Relaxed structures: NbMo3Se7Te

In NbMo3Se7Te, one Mo atom in 6 (next to 5 Se and 1 Te) was replaced by Al, Sc or W. All runs used one cell of 24 atoms, in which the atoms and the lattice relaxed.

NbMo3Se7Te (P1), relaxed in r2SCAN+D3(BJ):
24
Lattice="1.2155 3.3742 -5.7149 -1.2156 3.3744 5.7151 12.1384 -1.6872 5.5617" pbc="T T T"
Se 2.311 3.374 -3.469
Mo 3.548 3.375 -1.256
Se 1.749 1.687 -0.647
Se 1.749 5.062 -0.647
Se 8.448 3.374 -0.202
Se 4.951 1.687 0.03
Mo 9.853 1.687 1.065
Nb 2.935 1.687 1.646
Nb 2.935 5.062 1.646
Se 1.095 3.375 2.246
Te 7.626 1.687 2.608
Te 7.626 5.061 2.608
Se 4.37 0 2.948
Se 4.37 3.375 2.948
Se 11.007 1.687 3.323
Mo 9.239 0 3.977
Mo 9.239 3.374 3.977
Mo 2.332 3.375 4.459
Se 7.233 3.374 5.513
Se 3.735 1.688 5.745
Se 10.44 0 6.203
Se 10.44 3.374 6.203
Mo 8.638 1.687 6.78
Se 9.792 1.687 9.038

NbMo3Se7Te (P1), relaxed in rVV10:
24
Lattice="1.2356 3.4287 -5.8058 -1.2352 3.4274 5.8051 12.2706 -1.7139 5.6358" pbc="T T T"
Se 2.332 3.429 -3.529
Mo 3.587 3.428 -1.274
Se 1.753 1.714 -0.662
Se 1.753 5.142 -0.662
Se 8.532 3.429 -0.218
Se 5.023 1.714 0.03
Mo 9.965 1.715 1.07
Nb 2.967 1.714 1.662
Nb 2.968 5.142 1.662
Se 1.096 3.428 2.277
Te 7.698 1.713 2.637
Te 7.698 5.141 2.637
Se 4.424 0 2.992
Se 4.424 3.428 2.992
Se 11.143 1.714 3.366
Mo 9.341 0 4.029
Mo 9.342 3.428 4.029
Mo 2.352 3.428 4.532
Se 7.297 3.428 5.587
Se 3.787 1.714 5.835
Se 10.566 0 6.292
Se 10.567 3.428 6.291
Mo 8.729 1.714 6.876
Se 9.907 1.714 9.171

Al substituting for Mo (next to 5 Se and 1 Te) in NbMo3Se7Te (P1), 1 in 6, relaxed in r2SCAN+D3(BJ):
24
Lattice="1.2617 3.4138 -5.764 -1.2608 3.4129 5.7636 12.1482 -1.7053 5.5158" pbc="T T T"
Se 2.381 3.413 -3.537
Mo 3.575 3.419 -1.292
Se 1.777 1.702 -0.715
Se 1.776 5.124 -0.711
Se 8.516 3.494 -0.067
Se 4.96 1.701 -0.014
Mo 9.896 1.709 1.006
Nb 2.934 1.72 1.597
Nb 2.938 5.105 1.602
Se 1.098 3.413 2.214
Te 7.6 1.708 2.57
Se 4.33 0.002 2.927
Se 4.348 3.41 2.929
Te 7.403 5.123 2.905
Se 10.967 1.709 3.276
Mo 9.174 0.043 3.99
Mo 9.174 3.374 3.989
Mo 2.315 3.406 4.449
Se 7.254 3.337 5.697
Se 3.702 1.711 5.755
Se 10.556 -0.12 6.129
Se 10.556 3.536 6.128
Al 9.026 1.709 6.474
Se 9.532 1.708 8.882

Al substituting for Mo (next to 5 Se and 1 Te) in NbMo3Se7Te (P1), 1 in 6, relaxed in rVV10:
24
Lattice="1.2744 3.473 -5.8481 -1.2738 3.4742 5.8489 12.2599 -1.7351 5.594" pbc="T T T"
Se 2.388 3.473 -3.591
Mo 3.607 3.48 -1.309
Se 1.771 1.736 -0.73
Se 1.768 5.211 -0.724
Se 8.583 3.558 -0.058
Se 5.025 1.733 -0.015
Mo 9.979 1.738 1.032
Nb 2.96 1.743 1.609
Nb 2.966 5.205 1.613
Se 1.1 3.475 2.245
Te 7.642 1.739 2.618
Te 7.458 5.213 2.928
Se 4.383 0.003 2.966
Se 4.39 3.471 2.968
Se 11.084 1.739 3.332
Mo 9.256 0.044 4.044
Mo 9.255 3.434 4.045
Mo 2.329 3.467 4.527
Se 3.758 1.741 5.838
Se 7.311 3.389 5.793
Se 10.673 -0.134 6.216
Se 10.672 3.61 6.217
Al 9.136 1.735 6.561
Se 9.632 1.739 9.011

Sc substituting for Mo (next to 5 Se and 1 Te) in NbMo3Se7Te (P1), 1 in 6, relaxed in r2SCAN+D3(BJ):
24
Lattice="1.2364 3.42 -5.8169 -1.2354 3.4199 5.8171 12.086 -1.708 5.6063" pbc="T T T"
Se 2.34 3.42 -3.529
Mo 3.542 3.421 -1.282
Se 1.757 1.704 -0.672
Se 1.757 5.136 -0.67
Se 8.38 3.388 -0.261
Se 4.924 1.705 0.004
Mo 9.851 1.714 0.917
Nb 2.918 1.73 1.655
Nb 2.92 5.109 1.657
Se 1.083 3.42 2.281
Te 7.664 1.711 2.603
Te 7.538 5.133 2.718
Se 4.315 0.002 2.97
Se 4.344 3.417 2.975
Se 10.911 1.711 3.28
Mo 9.198 -0.007 4.071
Mo 9.199 3.43 4.069
Mo 2.314 3.418 4.509
Se 7.145 3.458 5.556
Se 3.689 1.714 5.823
Se 10.453 -0.044 6.252
Se 10.453 3.47 6.252
Sc 8.631 1.712 6.863
Se 9.718 1.712 9.238

Sc substituting for Mo (next to 5 Se and 1 Te) in NbMo3Se7Te (P1), 1 in 6, relaxed in rVV10:
24
Lattice="1.2486 3.4748 -5.8829 -1.2478 3.4745 5.8829 12.1989 -1.736 5.6683" pbc="T T T"
Se 2.336 3.475 -3.572
Mo 3.575 3.476 -1.298
Se 1.751 1.737 -0.68
Se 1.751 5.213 -0.679
Se 8.456 3.437 -0.267
Se 4.991 1.737 0.012
Mo 9.935 1.74 0.98
Nb 2.945 1.739 1.671
Nb 2.946 5.21 1.671
Se 1.09 3.475 2.308
Te 7.706 1.738 2.658
Te 7.569 5.213 2.686
Se 4.379 0.002 3.01
Se 4.384 3.472 3.01
Se 11.022 1.737 3.355
Mo 9.286 -0.055 4.083
Mo 9.287 3.53 4.081
Mo 2.329 3.474 4.581
Se 7.209 3.516 5.615
Se 3.742 1.737 5.893
Se 10.558 -0.049 6.314
Se 10.558 3.527 6.313
Sc 8.719 1.738 6.951
Se 9.87 1.738 9.322

W substituting for Mo (next to 5 Se and 1 Te) in NbMo3Se7Te (P1), 1 in 6, relaxed in r2SCAN+D3(BJ):
24
Lattice="1.216 3.3768 -5.7137 -1.2148 3.3732 5.7118 12.1455 -1.6869 5.5618" pbc="T T T"
Se 2.314 3.377 -3.467
Mo 3.551 3.376 -1.255
Se 1.752 1.689 -0.646
Se 1.752 5.063 -0.647
Se 8.454 3.381 -0.201
Se 4.953 1.689 0.031
Mo 9.857 1.69 1.068
Nb 2.937 1.687 1.646
Nb 2.938 5.063 1.645
Se 1.099 3.375 2.245
Te 7.626 1.687 2.605
Te 7.63 5.062 2.61
Se 4.372 0 2.949
Se 4.372 3.375 2.948
Se 11.016 1.688 3.321
Mo 9.243 0.006 3.972
Mo 9.244 3.369 3.971
Mo 2.335 3.374 4.458
Se 7.238 3.372 5.512
Se 3.738 1.687 5.743
Se 10.447 0.002 6.202
Se 10.448 3.373 6.201
W 8.647 1.688 6.777
Se 9.798 1.686 9.032

W substituting for Mo (next to 5 Se and 1 Te) in NbMo3Se7Te (P1), 1 in 6, relaxed in rVV10:
24
Lattice="1.2353 3.4276 -5.8049 -1.2353 3.4281 5.8052 12.2701 -1.7136 5.6353" pbc="T T T"
Se 2.333 3.428 -3.527
Mo 3.589 3.428 -1.271
Se 1.753 1.714 -0.661
Se 1.753 5.142 -0.661
Se 8.53 3.43 -0.217
Se 5.024 1.714 0.031
Mo 9.961 1.714 1.075
Nb 2.969 1.714 1.662
Nb 2.969 5.142 1.662
Se 1.098 3.428 2.278
Te 7.689 1.715 2.635
Te 7.694 5.142 2.641
Se 4.425 0.001 2.992
Se 4.424 3.428 2.992
Se 11.144 1.714 3.365
Mo 9.338 0.006 4.024
Mo 9.338 3.422 4.025
Mo 2.353 3.428 4.534
Se 7.295 3.425 5.588
Se 3.79 1.714 5.836
Se 10.567 0.001 6.291
Se 10.566 3.427 6.291
W 8.732 1.713 6.875
Se 9.906 1.714 9.168
